TiRh2Au6 (Immm)

TiRh2Au6 was modelled from TiRh8 (I4/mmm) by replacing 75% of the Rh by Au in an ordered pattern.

Structure relaxed by r2SCAN in the program VASP. Relaxed separately: PBEsol (Quantum ESPRESSO) and the machine-learned potential PET-OMat-S.

Computing times, on virtual CPUs of a shared Intel Xeon server
Method | k-points | One run
r2SCAN (VASP) | 9×9×9 | not given
r2SCAN (GPAW) | 9×9×9 | 11 min on 8 CPUs
PBEsol (Quantum ESPRESSO) | 9×9×9 | not given
PET-OMat-S | n/a | under 1 s on 1 CPU
One run is the wall time to compute the 9-atom cell from scratch, at fixed geometry with those k-points, plus any analysis of its bands, orbitals and charges, which differs between methods.

The density of states is a broadened average over interpolated bands, and can be 20% or more from the value at the Fermi level itself.

{"space_group": "Immm (No. 71)", "abc_angstrom": [4.148, 8.344, 8.563], "angles": [90, 90, 90], "sites": [["Ti", "2a", 0, 0, 0], ["Au", "8l", 0, 0.3361, 0.3341], ["Rh", "4g", 0, 0.3067, 0], ["Au", "4i", 0, 0, 0.3389]]}

At 0 K, PET-OMat-S finds no imaginary vibration in a supercell of 72 atoms.

Formation energy (eV/atom): r2SCAN gives −0.145, PBEsol gives −0.144, PET-OMat-S gives −0.135
Volume per atom (Å³): r2SCAN gives 16.47, PBEsol gives 15.93, PET-OMat-S gives 16.72
Bulk modulus (GPa): PET-OMat-S gives 149
Density of states within 0.4 eV of E_F (states/eV per atom): r2SCAN gives 0.49, PBEsol gives 0.55

It has no band gap in r2SCAN, and the states at the Fermi level are mainly Rh d and Au d.